Co3Ni (P2/m)

The starting structure is that of Co (P6_3/mmc), with 1/4 of the Co replaced by Ni in one ordered arrangement.

Structure relaxed by PBEsol in the program VASP. Also run on that structure: r2SCAN (VASP). Relaxed separately: the machine-learned potential MACE-MPA-0.

Computing times, on virtual CPUs of a shared AMD EPYC server
Method | k-points | One run
PBEsol (VASP) | 9×15×5 | 3.4 min on 12 CPUs
r2SCAN (VASP) | 9×15×5 | 8.1 min on 16 CPUs
MACE-MPA-0 | n/a | under 1 s on 1 CPU
One run is the wall time to compute the 8-atom cell from scratch, at fixed geometry with those k-points, plus any analysis of its bands, orbitals and charges, which differs between methods.

The density of states is a broadened average over interpolated bands, and can be 20% or more from the value at the Fermi level itself. The spins were started parallel, and another order may lie lower. The k-mesh alone can make changes of about 3% in the density of states, so its trend here is hardly resolved.

The crystal is monoclinic (P2/m). Its primitive cell in extended XYZ format, in Å:
8
Lattice="-0.0051 4.261 0 0 0 2.4491 7.9291 0 0" pbc="T T T"
Co 6.919 1.431 0
Co 2.986 1.415 0
Co 4.952 0.719 1.225
Co 1.005 2.83 0
Co 2.972 3.542 1.225
Co 4.938 2.846 0
Ni 0.99 0.703 1.225
Ni 6.934 3.558 1.225

Formation energy (eV/atom): PBEsol gives −0.008, MACE-MPA-0 gives 0.000
Spin moment per atom (μB): PBEsol gives 1.37, r2SCAN gives 1.47
Volume per atom (Å³): PBEsol gives 10.34, MACE-MPA-0 gives 10.88
Bulk modulus (GPa): MACE-MPA-0 gives 210
Density of states at E_F (states/eV per atom): PBEsol gives 0.84, r2SCAN gives 0.76

It has no band gap in PBEsol, and the states at the Fermi level are mainly Co d and Ni d.

A sample of this composition has been made, with a cell that fits Fm-3m (Evdokimenko et al., 2022).

At 0 K, MACE-MPA-0 finds no imaginary vibration in a supercell of 64 atoms.